Relaxed structures: Ca3Mg2Al

In Ca3Mg2Al, a fraction x of the Mg atoms was replaced by Cd. Every composition used one cell of 12 atoms with 4 of these sites, and the atoms and the lattice relaxed.

Ca3Mg2Al (P4/mmm), relaxed in r2SCAN (our DFT code):
{"group": "P4/mmm", "cell": {"a": 3.822, "c": 12.003}, "sites": [["Al", "1d", 0.5, 0.5, 0.5], ["Ca", "1a", 0, 0, 0], ["Ca", "2g", 0, 0, 0.3489], ["Mg", "2h", 0.5, 0.5, 0.1743]]}

Ca3Mg2Al (P4/mmm), relaxed in PBEsol (our DFT code):
{"group": "P4/mmm", "cell": {"a": 3.751, "c": 12.04}, "sites": [["Al", "1d", 0.5, 0.5, 0.5], ["Ca", "1a", 0, 0, 0], ["Ca", "2g", 0, 0, 0.3501], ["Mg", "2h", 0.5, 0.5, 0.1747]]}

Ca3Mg2Al (P4/mmm), relaxed in LDA (VASP):
{"group": "P4/mmm", "cell": {"a": 3.686, "c": 11.911}, "sites": [["Al", "1d", 0.5, 0.5, 0.5], ["Ca", "1a", 0, 0, 0], ["Ca", "2g", 0, 0, 0.3498], ["Mg", "2h", 0.5, 0.5, 0.1742]]}

Ca3Mg2Al (P4/mmm), relaxed in mBEEF (VASP):
{"group": "P4/mmm", "cell": {"a": 3.838, "c": 12.061}, "sites": [["Al", "1d", 0.5, 0.5, 0.5], ["Ca", "1a", 0, 0, 0], ["Ca", "2g", 0, 0, 0.3494], ["Mg", "2h", 0.5, 0.5, 0.1735]]}

Ca3Mg2Al (P4/mmm), relaxed in r2SCAN+SOC (our DFT code):
{"group": "P4/mmm", "cell": {"a": 3.823, "c": 11.998}, "sites": [["Al", "1d", 0.5, 0.5, 0.5], ["Ca", "1a", 0, 0, 0], ["Ca", "2g", 0, 0, 0.3489], ["Mg", "2h", 0.5, 0.5, 0.1743]]}

Ca3Mg2Al (P4/mmm), relaxed in HSE06 (our DFT code):
{"group": "P4/mmm", "cell": {"a": 3.84, "c": 12.018}, "sites": [["Al", "1d", 0.5, 0.5, 0.5], ["Ca", "1a", 0, 0, 0], ["Ca", "2g", 0, 0, 0.3485], ["Mg", "2h", 0.5, 0.5, 0.1745]]}

Ca6Mg3CdAl2 (I4mm), relaxed in PBEsol (our DFT code):
{"group": "I4mm", "cell": {"a": 5.3, "c": 23.597}, "sites": [["Al", "2a", 0, 0, 0.2493], ["Al", "2a", 0, 0, 0.7477], ["Ca", "4b", 0, 0.5, 0.0039], ["Ca", "4b", 0, 0.5, 0.1714], ["Ca", "4b", 0, 0.5, 0.3247], ["Cd", "2a", 0, 0, 0.0873], ["Mg", "2a", 0, 0, 0.4143], ["Mg", "2a", 0, 0, 0.5881], ["Mg", "2a", 0, 0, 0.9134]]}

Ca6Mg3CdAl2 (I4mm), relaxed in r2SCAN+SOC (our DFT code):
{"group": "I4mm", "cell": {"a": 5.387, "c": 23.656}, "sites": [["Al", "2a", 0, 0, 0.2498], ["Al", "2a", 0, 0, 0.7479], ["Ca", "4b", 0, 0.5, 0.0034], ["Ca", "4b", 0, 0.5, 0.1713], ["Ca", "4b", 0, 0.5, 0.3252], ["Cd", "2a", 0, 0, 0.0868], ["Mg", "2a", 0, 0, 0.4144], ["Mg", "2a", 0, 0, 0.5877], ["Mg", "2a", 0, 0, 0.9134]]}

Ca3MgCdAl (I4/mmm), relaxed in PBEsol (our DFT code):
{"group": "I4/mmm", "cell": {"a": 5.309, "c": 22.975}, "sites": [["Al", "2a", 0, 0, 0], ["Al", "2b", 0, 0, 0.5], ["Ca", "4d", 0, 0.5, 0.25], ["Ca", "8g", 0, 0.5, 0.0786], ["Cd", "4e", 0, 0, 0.3354], ["Mg", "4e", 0, 0, 0.1629]]}

Ca3MgCdAl (I4/mmm), relaxed in LDA (VASP):
{"group": "I4/mmm", "cell": {"a": 5.231, "c": 22.512}, "sites": [["Al", "2a", 0, 0, 0], ["Al", "2b", 0, 0, 0.5], ["Ca", "4d", 0, 0.5, 0.25], ["Ca", "8g", 0, 0.5, 0.0792], ["Cd", "4e", 0, 0, 0.3352], ["Mg", "4e", 0, 0, 0.1632]]}

Ca3MgCdAl (I4/mmm), relaxed in mBEEF (VASP):
{"group": "I4/mmm", "cell": {"a": 5.38, "c": 23.744}, "sites": [["Al", "2a", 0, 0, 0], ["Al", "2b", 0, 0, 0.5], ["Ca", "4d", 0, 0.5, 0.25], ["Ca", "8g", 0, 0.5, 0.0778], ["Cd", "4e", 0, 0, 0.3353], ["Mg", "4e", 0, 0, 0.1629]]}

Ca3MgCdAl (I4/mmm), relaxed in r2SCAN+SOC (our DFT code):
{"group": "I4/mmm", "cell": {"a": 5.377, "c": 23.212}, "sites": [["Al", "2a", 0, 0, 0], ["Al", "2b", 0, 0, 0.5], ["Ca", "4d", 0, 0.5, 0.25], ["Ca", "8g", 0, 0.5, 0.0785], ["Cd", "4e", 0, 0, 0.3352], ["Mg", "4e", 0, 0, 0.1629]]}

Ca3MgCdAl (I4/mmm), relaxed in HSE06 (our DFT code):
{"group": "I4/mmm", "cell": {"a": 5.393, "c": 23.509}, "sites": [["Al", "2a", 0, 0, 0], ["Al", "2b", 0, 0, 0.5], ["Ca", "4d", 0, 0.5, 0.25], ["Ca", "8g", 0, 0.5, 0.0779], ["Cd", "4e", 0, 0, 0.3357], ["Mg", "4e", 0, 0, 0.1626]]}

Ca6MgCd3Al2 (I4mm), relaxed in PBEsol (our DFT code):
{"group": "I4mm", "cell": {"a": 5.298, "c": 22.686}, "sites": [["Al", "2a", 0, 0, 0.2485], ["Al", "2a", 0, 0, 0.7499], ["Ca", "4b", 0, 0.5, 0.0029], ["Ca", "4b", 0, 0.5, 0.1686], ["Ca", "4b", 0, 0.5, 0.3284], ["Cd", "2a", 0, 0, 0.0858], ["Cd", "2a", 0, 0, 0.4144], ["Cd", "2a", 0, 0, 0.5873], ["Mg", "2a", 0, 0, 0.9142]]}

Ca6MgCd3Al2 (I4mm), relaxed in r2SCAN+SOC (our DFT code):
{"group": "I4mm", "cell": {"a": 5.366, "c": 22.918}, "sites": [["Al", "2a", 0, 0, 0.2485], ["Al", "2a", 0, 0, 0.7501], ["Ca", "4b", 0, 0.5, 0.0029], ["Ca", "4b", 0, 0.5, 0.1686], ["Ca", "4b", 0, 0.5, 0.3284], ["Cd", "2a", 0, 0, 0.0856], ["Cd", "2a", 0, 0, 0.4143], ["Cd", "2a", 0, 0, 0.5874], ["Mg", "2a", 0, 0, 0.9141]]}

Ca3Cd2Al (P4/mmm), relaxed in r2SCAN (our DFT code):
{"group": "P4/mmm", "cell": {"a": 3.784, "c": 11.347}, "sites": [["Al", "1d", 0.5, 0.5, 0.5], ["Ca", "1a", 0, 0, 0], ["Ca", "2g", 0, 0, 0.3378], ["Cd", "2h", 0.5, 0.5, 0.1723]]}

Ca3Cd2Al (P4/mmm), relaxed in PBEsol (our DFT code):
{"group": "P4/mmm", "cell": {"a": 3.736, "c": 11.223}, "sites": [["Al", "1d", 0.5, 0.5, 0.5], ["Ca", "1a", 0, 0, 0], ["Ca", "2g", 0, 0, 0.3378], ["Cd", "2h", 0.5, 0.5, 0.1721]]}

Ca3Cd2Al (P4/mmm), relaxed in r2SCAN+SOC (our DFT code):
{"group": "P4/mmm", "cell": {"a": 3.783, "c": 11.343}, "sites": [["Al", "1d", 0.5, 0.5, 0.5], ["Ca", "1a", 0, 0, 0], ["Ca", "2g", 0, 0, 0.3377], ["Cd", "2h", 0.5, 0.5, 0.1723]]}

Ca3Cd2Al (P4/mmm), relaxed in HSE06 (our DFT code):
{"group": "P4/mmm", "cell": {"a": 3.815, "c": 11.444}, "sites": [["Al", "1d", 0.5, 0.5, 0.5], ["Ca", "1a", 0, 0, 0], ["Ca", "2g", 0, 0, 0.3394], ["Cd", "2h", 0.5, 0.5, 0.1728]]}

Ca3Cd2Al (P4/mmm), relaxed in LDA (SIESTA):
{"group": "P4/mmm", "cell": {"a": 3.657, "c": 11.036}, "sites": [["Al", "1d", 0.5, 0.5, 0.5], ["Ca", "1a", 0, 0, 0], ["Ca", "2g", 0, 0, 0.3365], ["Cd", "2h", 0.5, 0.5, 0.1703]]}
